Relaxed structures from a DFT study of P on O's site in Ga2O3 (C2/m); threefold (two tetrahedral Ga neighbors) O site, P relaxed off the site

They can include metastable forms, forms that only their symmetry keeps from distorting, and reference structures, such as a clean host or a free molecule. Many lattices were held, and may come from another functional.

A supercell with the defect (36 Ga, 53 O and 1 P atoms, charge -1), relaxed in r2SCAN:
90
Lattice="0 9.1397 0 7.5287 4.5699 -5.651 -10.8849 0 -5.6579" pbc="T T T"
O -3.635 6.092 -9.941
O -3.616 9.14 -9.895
O -3.635 12.189 -9.941
Ga -2.632 7.614 -9.653
Ga -2.632 10.667 -9.653
Ga -2.645 4.571 -9.64
O -5.883 4.572 -9.118
O 0.131 6.129 -9.127
O -5.832 7.656 -9.061
O 0.15 9.141 -9.12
O -5.83 10.628 -9.06
O 0.131 12.153 -9.127
O -2.212 4.571 -7.853
O -2.203 7.613 -7.863
O -2.204 10.668 -7.863
Ga -5.462 4.571 -7.332
Ga 0.625 6.165 -7.346
Ga -5.431 7.629 -7.291
Ga 0.652 9.141 -7.345
Ga -5.431 10.653 -7.291
Ga 0.624 12.116 -7.346
O 1.688 7.671 -7.087
O 1.688 10.611 -7.087
O -4.466 3.056 -7.012
Ga 3.916 4.573 -7.001
O -4.466 6.087 -7.012
O -4.45 9.141 -6.941
Ga -8.686 4.571 -6.77
Ga -8.656 1.535 -6.731
Ga -2.566 3.046 -6.69
Ga -2.566 6.095 -6.689
Ga -8.655 7.608 -6.73
Ga 3.596 7.63 -6.656
Ga -2.543 9.141 -6.703
Ga 3.597 10.654 -6.655
P 1.804 4.57 -6.486
O -6.78 1.511 -6.002
O -0.734 2.998 -5.997
O -6.797 4.571 -6.028
O 5.544 4.572 -6.041
O -0.733 6.144 -5.996
O -6.78 7.631 -6.002
O 5.536 7.644 -5.99
O -0.673 9.141 -6.017
O 5.536 10.639 -5.99
O -8.849 3.046 -5.335
O -2.74 4.572 -5.275
O -8.849 6.096 -5.335
O -2.746 7.639 -5.298
O -8.853 9.141 -5.318
O 3.447 9.142 -5.279
O -2.747 10.644 -5.299
O 3.518 6.309 -5.181
O 3.519 11.972 -5.179
Ga -6.983 3.059 -4.632
Ga -0.84 4.573 -4.584
Ga -6.983 6.083 -4.632
Ga 5.332 6.136 -4.573
Ga -0.845 7.614 -4.602
Ga -6.99 9.141 -4.582
Ga 5.363 9.142 -4.603
Ga -0.845 10.67 -4.602
Ga 5.333 12.149 -4.573
O -5.077 3.061 -4.271
O -5.077 6.08 -4.271
O 1.069 7.619 -4.286
O 1.069 10.665 -4.286
O -5.077 9.141 -4.172
Ga -4.071 1.548 -4
Ga 2.077 3.068 -4.033
Ga 2.077 6.078 -4.032
Ga -4.071 7.594 -3.999
Ga 2.081 9.143 -4.012
Ga -4.056 4.571 -3.944
O 0.983 4.573 -3.878
O -1.206 3.045 -3.44
O -1.208 6.101 -3.44
O -1.181 9.143 -3.436
O -3.397 1.647 -2.287
O -3.398 7.497 -2.287
O 2.603 3.037 -2.234
O -3.554 4.571 -2.183
O 2.606 6.106 -2.233
O 2.555 9.141 -2.227
Ga -0.702 3.063 -1.677
Ga -0.702 6.082 -1.677
Ga -0.609 9.142 -1.684
O 0.322 1.548 -1.397
O 0.323 7.597 -1.398
O 0.283 4.572 -1.291

A supercell with the defect (64 Ga, 95 O and 1 P atoms, charge -1), relaxed in r2SCAN:
160
Lattice="0 -12.1863 0 10.8849 0 5.6579 -2.7817 -6.0931 11.3065" pbc="T T T"
O -0.291 -10.665 1.366
O -0.262 -7.602 1.372
O -0.262 -4.584 1.372
O -0.291 -1.521 1.366
Ga 0.701 -12.186 1.674
Ga 0.701 -9.138 1.665
Ga 0.739 -6.093 1.675
Ga 0.701 -3.048 1.665
O 3.527 -10.628 2.188
O 3.535 -7.6 2.197
O 3.535 -4.585 2.197
O 3.527 -1.557 2.188
O 1.15 -9.136 3.447
O 1.15 -3.049 3.447
O 1.153 -12.186 3.453
O 1.183 -6.093 3.457
Ga 3.997 -10.579 3.978
Ga 4.021 -7.581 3.972
Ga 4.021 -4.603 3.973
Ga 3.998 -1.603 3.978
O 5.051 -9.06 4.223
O 5.05 -3.123 4.223
Ga 7.281 -12.186 4.267
O 5.041 -6.092 4.282
Ga 0.795 -13.712 4.615
Ga 0.795 -10.659 4.616
Ga 6.955 -9.116 4.642
Ga 0.815 -7.612 4.618
Ga 6.959 -6.092 4.619
Ga 0.815 -4.573 4.618
Ga 6.954 -3.069 4.643
P 5.181 -12.184 4.839
O 2.628 -13.764 5.32
O 8.886 -12.186 5.263
O 2.628 -10.608 5.319
O 8.887 -9.095 5.309
O 2.696 -7.606 5.297
O 8.869 -6.092 5.305
O 2.696 -4.58 5.297
O 8.886 -3.09 5.309
O 0.628 -12.186 6.018
O 0.612 -9.108 6.018
O 6.798 -7.574 6.019
O 0.649 -6.093 6.022
O 6.798 -4.612 6.019
O 0.612 -3.078 6.018
O 6.868 -10.411 6.135
O 6.866 -1.774 6.135
Ga 2.496 -12.186 6.739
Ga 8.676 -10.62 6.737
Ga 2.507 -9.141 6.711
Ga 8.705 -7.603 6.703
Ga 2.539 -6.094 6.701
Ga 8.705 -4.582 6.703
Ga 2.507 -3.045 6.711
Ga 8.675 -1.565 6.736
O -1.692 -13.709 7.026
O -1.692 -10.663 7.026
O 4.419 -9.146 7.026
O -1.701 -7.606 7.047
O 4.443 -6.094 7.04
O -1.701 -4.58 7.047
O 4.418 -3.043 7.027
Ga -0.709 -15.238 7.332
Ga 5.423 -13.685 7.275
Ga -0.701 -12.186 7.327
Ga 5.423 -10.691 7.273
Ga -0.709 -9.134 7.332
Ga 5.439 -7.632 7.298
Ga -0.686 -6.093 7.322
Ga 5.439 -4.557 7.298
O 4.307 -12.188 7.443
O 8.338 -12.186 7.847
O 2.104 -13.726 7.887
O 2.104 -10.647 7.887
O 8.413 -9.09 7.902
O 2.172 -7.609 7.867
O 8.349 -6.093 7.871
O 2.171 -4.578 7.867
O 8.413 -3.096 7.901
O -0.213 -15.235 9.1
O 5.925 -13.716 9.085
O -0.217 -12.186 9.097
O 5.924 -10.658 9.084
O -0.213 -9.137 9.1
O 5.912 -7.618 9.079
O -0.226 -6.093 9.105
O 5.912 -4.569 9.079
Ga 2.657 -13.705 9.638
Ga 8.776 -12.186 9.633
Ga 2.657 -10.669 9.638
Ga 2.654 -7.618 9.638
Ga 8.794 -6.093 9.645
Ga 2.654 -4.569 9.638
Ga 8.816 -9.124 9.674
Ga 8.816 -3.062 9.674
O 3.651 -15.233 9.924
O 9.778 -13.702 9.944
O 9.778 -10.671 9.944
O 3.65 -9.141 9.924
O 9.796 -7.598 9.972
O 3.645 -6.094 9.952
O 9.796 -4.588 9.972
O 3.616 -12.187 10.053
Ga 5.571 -15.225 10.234
Ga 5.549 -12.187 10.223
Ga 5.571 -9.149 10.233
Ga 5.567 -6.094 10.233
Ga -0.561 -16.751 10.267
Ga -0.577 -13.708 10.253
Ga -0.577 -10.664 10.253
Ga -0.56 -7.621 10.267
O 7.443 -12.186 10.943
O 7.454 -9.133 10.95
O 7.448 -6.093 10.948
O 1.325 -16.763 10.957
O 7.455 -15.24 10.95
O 1.314 -13.712 10.95
O 1.314 -10.66 10.95
O 1.325 -7.609 10.957
O -0.736 -12.186 11.645
O 5.395 -7.616 11.638
O 5.396 -4.571 11.638
O -0.749 -15.228 11.652
O 5.393 -13.717 11.666
O 5.393 -10.656 11.665
O -0.749 -9.144 11.652
O -0.744 -6.093 11.665
Ga 1.137 -15.214 12.345
Ga 7.28 -13.705 12.345
Ga 1.154 -12.186 12.338
Ga 7.279 -10.668 12.345
Ga 1.137 -9.157 12.346
Ga 7.277 -7.618 12.353
Ga 1.137 -6.093 12.386
Ga 7.277 -4.569 12.353
O 3.049 -15.214 12.673
O 3.05 -12.186 12.74
O 3.049 -9.158 12.673
O 3.066 -6.093 12.758
Ga 4.058 -16.723 12.937
Ga 4.058 -7.65 12.936
Ga 4.068 -13.703 12.991
Ga 4.068 -10.669 12.991
O 6.96 -15.225 13.502
O 6.929 -12.186 13.51
O 6.96 -9.148 13.502
O 6.924 -6.093 13.525
O 4.719 -16.623 14.658
O 4.718 -7.748 14.658
O 4.557 -13.697 14.762
O 4.557 -10.673 14.762
Ga 7.396 -15.223 15.284
Ga 7.402 -12.186 15.289
Ga 7.395 -9.149 15.285
Ga 7.489 -6.093 15.283
O 8.419 -16.736 15.581
O 8.408 -13.705 15.561
O 8.408 -10.667 15.561
O 8.419 -7.637 15.581

A supercell with the defect (36 Ga, 53 O and 1 P atoms, charge -1), relaxed in HSE06:
90
Lattice="0 9.1259 0 7.529 4.563 -5.6313 -10.8985 0 -5.6559" pbc="T T T"
O -3.65 6.081 -9.929
O -3.626 9.125 -9.889
O -3.65 12.169 -9.929
Ga -2.668 4.563 -9.628
Ga -2.654 7.601 -9.641
Ga -2.655 10.65 -9.641
O -5.879 4.563 -9.1
O 0.149 6.118 -9.102
O 0.163 9.126 -9.098
O 0.148 12.135 -9.102
O -5.827 7.643 -9.042
O -5.825 10.608 -9.041
O -2.231 7.6 -7.857
O -2.231 10.651 -7.857
O -2.239 4.562 -7.846
Ga -5.463 4.563 -7.317
Ga 0.629 6.155 -7.324
Ga -5.433 7.616 -7.277
Ga 0.655 9.126 -7.326
Ga -5.433 10.636 -7.277
Ga 0.627 12.097 -7.324
O 1.68 7.659 -7.066
O 1.679 10.593 -7.066
O -4.476 3.05 -6.999
Ga 3.923 4.565 -7.003
O -4.476 6.077 -6.999
O -4.459 9.126 -6.931
Ga -8.7 4.564 -6.769
Ga -8.668 1.532 -6.728
Ga -2.572 3.041 -6.683
Ga -2.572 6.085 -6.683
Ga -8.668 7.595 -6.728
Ga -2.55 9.125 -6.698
Ga 3.591 7.615 -6.639
Ga 3.591 10.638 -6.639
P 1.815 4.562 -6.461
O -6.792 1.508 -6.006
O -0.742 2.993 -5.993
O -6.81 4.563 -6.033
O 5.537 4.564 -6.04
O -0.741 6.133 -5.993
O -6.792 7.619 -6.006
O 5.534 7.632 -5.981
O -0.682 9.126 -6.017
O 5.534 10.621 -5.981
O -8.858 3.038 -5.322
O -2.743 4.563 -5.256
O -8.859 6.087 -5.322
O -2.751 7.625 -5.286
O -8.862 9.126 -5.304
O 3.446 9.126 -5.256
O -2.751 10.627 -5.286
O 3.517 6.309 -5.156
O 3.518 11.941 -5.153
Ga -6.992 3.054 -4.626
Ga -0.844 4.564 -4.567
Ga -6.993 6.073 -4.626
Ga 5.327 6.126 -4.554
Ga -0.849 7.6 -4.592
Ga -6.999 9.126 -4.574
Ga 5.362 9.126 -4.587
Ga -0.85 10.653 -4.591
Ga 5.327 12.126 -4.553
O -5.083 3.056 -4.275
O -5.083 6.07 -4.275
O 1.067 7.608 -4.281
O 1.067 10.645 -4.281
O -5.08 9.126 -4.179
Ga -4.085 1.546 -4.006
Ga 2.068 3.057 -4.029
Ga 2.068 6.07 -4.028
Ga -4.085 7.58 -4.006
Ga 2.073 9.127 -4.006
Ga -4.071 4.563 -3.944
O 0.986 4.564 -3.883
O -1.191 3.036 -3.428
O -1.192 6.091 -3.428
O -1.167 9.127 -3.428
O -3.419 1.643 -2.299
O -3.42 7.485 -2.298
O 2.583 3.03 -2.23
O -3.58 4.563 -2.186
O 2.585 6.097 -2.23
O 2.535 9.127 -2.223
Ga -0.694 3.055 -1.669
Ga -0.694 6.073 -1.669
Ga -0.603 9.127 -1.68
O 0.32 1.542 -1.39
O 0.32 7.586 -1.39
O 0.285 4.564 -1.295

A supercell with the defect (36 Ga, 53 O and 1 P atoms, charge -1), relaxed in PBEsol:
90
Lattice="0 9.148 0 7.5225 4.574 -5.6366 -10.8866 0 -5.6577" pbc="T T T"
O -3.643 6.096 -9.932
O -3.625 9.147 -9.874
O -3.642 12.198 -9.932
Ga -2.656 4.573 -9.631
Ga -2.642 7.619 -9.643
Ga -2.643 10.675 -9.643
O -5.896 4.575 -9.111
O 0.12 6.132 -9.113
O -5.847 7.66 -9.053
O 0.136 9.149 -9.108
O -5.845 10.636 -9.052
O 0.119 12.166 -9.112
O -2.2 7.617 -7.857
O -2.201 10.676 -7.857
O -2.21 4.573 -7.848
Ga -5.462 4.574 -7.328
Ga 0.631 6.161 -7.338
Ga -5.431 7.635 -7.288
Ga 0.652 9.148 -7.336
Ga -5.43 10.661 -7.287
Ga 0.628 12.135 -7.337
O 1.682 7.675 -7.081
O 1.682 10.623 -7.081
O -4.47 3.058 -7.009
Ga 3.917 4.575 -7.001
O -4.469 6.092 -7.01
O -4.455 9.148 -6.928
Ga -8.689 4.574 -6.774
Ga -8.657 1.535 -6.734
Ga -2.568 3.048 -6.689
Ga -2.567 6.098 -6.689
Ga -8.657 7.613 -6.734
Ga -2.544 9.147 -6.704
Ga 3.59 7.633 -6.649
Ga 3.59 10.663 -6.649
P 1.811 4.573 -6.436
O -6.781 1.511 -5.999
O -0.735 3.002 -5.99
O -6.799 4.574 -6.026
O 5.54 4.574 -6.03
O -0.733 6.144 -5.99
O -6.781 7.638 -5.999
O 5.529 7.648 -5.979
O -0.675 9.148 -6.009
O 5.529 10.648 -5.979
O -8.851 3.047 -5.336
O -2.744 4.575 -5.273
O -8.852 6.101 -5.337
O -2.749 7.644 -5.297
O -8.856 9.148 -5.32
O 3.44 9.148 -5.271
O -2.75 10.653 -5.297
O 3.511 6.31 -5.177
O 3.513 11.985 -5.175
Ga -6.985 3.061 -4.628
Ga -0.843 4.575 -4.579
Ga -6.986 6.088 -4.628
Ga 5.326 6.138 -4.562
Ga -0.849 7.619 -4.594
Ga -6.992 9.149 -4.579
Ga 5.356 9.148 -4.591
Ga -0.85 10.679 -4.594
Ga 5.326 12.159 -4.561
O -5.078 3.063 -4.272
O -5.078 6.085 -4.272
O 1.066 7.624 -4.281
O 1.066 10.673 -4.281
O -5.081 9.148 -4.154
Ga -4.075 1.549 -4
Ga 2.071 3.068 -4.028
Ga 2.071 6.082 -4.026
Ga -4.076 7.599 -4
Ga 2.073 9.149 -4.007
Ga -4.062 4.574 -3.944
O 0.977 4.575 -3.854
O -1.215 3.048 -3.437
O -1.216 6.104 -3.437
O -1.191 9.149 -3.433
O -3.387 1.648 -2.294
O -3.388 7.5 -2.294
O 2.609 3.038 -2.232
O -3.549 4.574 -2.186
O 2.612 6.11 -2.231
O 2.558 9.148 -2.225
Ga -0.7 3.065 -1.678
Ga -0.7 6.085 -1.678
Ga -0.604 9.149 -1.685
O 0.321 1.548 -1.399
O 0.322 7.602 -1.4
O 0.278 4.575 -1.276
